Relaxed structures: PtAl2

In PtAl2, every Pt atom was replaced by Ni, Rh or Ir. Each began in the structure of PtAl2, and the atoms and the lattice relaxed within its symmetry.

PtAl2 (Fm-3m), relaxed in MS2 (VASP):
{"group": "Fm-3m", "cell": {"a": 5.895}, "sites": [["Al", "8c", 0.25, 0.25, 0.25], ["Pt", "4a", 0, 0, 0]]}

NiAl2 (Fm-3m), relaxed in MS2 (VASP):
{"group": "Fm-3m", "cell": {"a": 5.628}, "sites": [["Al", "8c", 0.25, 0.25, 0.25], ["Ni", "4a", 0, 0, 0]]}

RhAl2 (Fm-3m), relaxed in MS2 (VASP):
{"group": "Fm-3m", "cell": {"a": 5.827}, "sites": [["Al", "8c", 0.25, 0.25, 0.25], ["Rh", "4a", 0, 0, 0]]}

IrAl2 (Fm-3m), relaxed in WC (ABINIT):
{"group": "Fm-3m", "cell": {"a": 5.858}, "sites": [["Al", "8c", 0.25, 0.25, 0.25], ["Ir", "4a", 0, 0, 0]]}

IrAl2 (Fm-3m), relaxed in MS2 (VASP):
{"group": "Fm-3m", "cell": {"a": 5.846}, "sites": [["Al", "8c", 0.25, 0.25, 0.25], ["Ir", "4a", 0, 0, 0]]}

RhAl2 (Fm-3m), held on the lattice of PtAl2, relaxed in r2SCAN (VASP):
{"group": "Fm-3m", "cell": {"a": 5.901}, "sites": [["Al", "8c", 0.25, 0.25, 0.25], ["Rh", "4a", 0, 0, 0]]}

RhAl2 (Fm-3m), held on the lattice of PtAl2, relaxed in PBEsol (Quantum ESPRESSO):
{"group": "Fm-3m", "cell": {"a": 5.893}, "sites": [["Al", "8c", 0.25, 0.25, 0.25], ["Rh", "4a", 0, 0, 0]]}

RhAl2 (Fm-3m), held on the lattice of PtAl2, relaxed in MS2 (VASP):
{"group": "Fm-3m", "cell": {"a": 5.895}, "sites": [["Al", "8c", 0.25, 0.25, 0.25], ["Rh", "4a", 0, 0, 0]]}
